Relaxed structures: PtPdSi2

One point defect at a time was put into strained PtPdSi2: Si-on-Pd antisite; Pt vacancy. The perfect cell has 32 atoms. Its lattice was held, and the atoms relaxed.

PtPdSi2 (Pmc21), under -2% of biaxial strain in the (001) plane (on the ordered crystal's own axes), relaxed in PBE (VASP):
{"group": "Pmc2_1", "cell": {"a": 3.487, "b": 5.977, "c": 5.736}, "sites": [["Pd", "2b", 0.5, 0.4472, 0.5009], ["Pt", "2a", 0, 0.0622, 0.4983], ["Si", "2a", 0, 0.3249, 0.8214], ["Si", "2b", 0.5, 0.1708, 0.1795]]}

A neutral Si-on-Pd antisite in PtPdSi2 (Pmc21), under -2% of biaxial strain in the (001) plane (on the ordered crystal's own axes), 32-atom cell, relaxed in PBE (VASP):
32
Lattice="0 5.9767 5.7358 0 -5.9767 5.7358 6.9746 0 5.7358" pbc="T T T"
Pt 0.098 0.486 2.847
Si 1.744 0.928 4.888
Pd 1.744 -2.65 5.727
Pd 1.744 3.26 5.737
Pt 0.022 5.606 5.727
Pt 3.558 -0.407 5.777
Si 0.001 1.909 6.782
Si 3.486 1.909 6.782
Si 1.744 4.951 7.541
Si 1.744 -1.083 7.595
Si 5.299 -1 7.604
Pt 3.389 -5.491 8.583
Pd 5.279 -3.302 8.573
Pt 0.001 0.341 8.634
Pt 3.487 0.341 8.634
Pd 1.744 2.685 8.601
Pd 5.183 2.675 8.573
Si 1.744 -3.376 8.794
Si 3.519 -1.961 9.594
Si 6.972 -1.878 9.597
Si 6.943 4.016 9.594
Si 3.49 4.099 9.597
Si 5.214 -4.951 10.413
Si 1.744 1.049 10.443
Si 5.247 1.026 10.413
Pd 5.166 -2.671 11.449
Pd 5.296 3.306 11.449
Pt 3.466 -0.37 11.463
Pt 6.904 -0.407 11.513
Si 6.935 -4.02 12.397
Si 3.527 1.957 12.397
Si 5.162 -1 13.339

A neutral Pt vacancy in PtPdSi2 (Pmc21), under -2% of biaxial strain in the (001) plane (on the ordered crystal's own axes), 32-atom cell, relaxed in PBE (VASP):
31
Lattice="0 5.9767 5.7358 0 -5.9767 5.7358 6.9746 0 5.7358" pbc="T T T"
Si 0 -1.776 3.764
Si 0 4.05 3.945
Si 1.727 1.008 4.702
Pd 1.73 -2.663 5.7
Pt 3.472 -0.357 5.721
Pt 0 -0.322 5.677
Pd 1.741 3.317 5.777
Pt 0 5.658 5.797
Si 0 -4.061 6.796
Si 3.447 -4.028 6.769
Si 0 1.924 6.801
Si 3.527 1.948 6.769
Si 1.818 -1.017 7.589
Si 5.472 -0.991 7.653
Si 1.502 4.986 7.653
Pt 3.279 -5.627 8.584
Pd 5.186 -3.377 8.592
Pd 1.588 -3.337 8.598
Pt 0 0.314 8.612
Pt 3.696 0.349 8.584
Pd 1.788 2.6 8.592
Pd 5.386 2.64 8.598
Si 3.436 -1.972 9.61
Si 3.539 4.005 9.61
Si 5.204 -4.953 10.419
Si 1.77 1.024 10.419
Si 5.247 1.008 10.438
Pd 5.245 -2.663 11.435
Pt 3.503 -0.357 11.457
Pd 5.234 3.317 11.513
Si 5.157 -1.017 13.324
